Relaxed structures: Nb4VN5

In Nb4VN5, every V atom was replaced by Ti or Ta. Each began in the structure of Nb4VN5, and the atoms and the lattice relaxed within its symmetry.

Nb4VN5 (I4/mmm), spin-polarized, unstable to distortion according to a learned potential, relaxed in r2SCAN:
{"group": "I4/mmm", "cell": {"a": 3.063, "c": 22.3}, "sites": [["N", "2a", 0, 0, 0], ["N", "4e", 0, 0, 0.2054], ["N", "4e", 0, 0, 0.4073], ["Nb", "4e", 0, 0, 0.1016], ["Nb", "4e", 0, 0, 0.308], ["V", "2b", 0, 0, 0.5]]}

Nb4TaN5 (I4/mmm), unstable to distortion according to a learned potential, relaxed in r2SCAN:
{"group": "I4/mmm", "cell": {"a": 3.102, "c": 22.375}, "sites": [["N", "2a", 0, 0, 0], ["N", "4e", 0, 0, 0.206], ["N", "4e", 0, 0, 0.4064], ["Nb", "4e", 0, 0, 0.1063], ["Nb", "4e", 0, 0, 0.3067], ["Ta", "2b", 0, 0, 0.5]]}
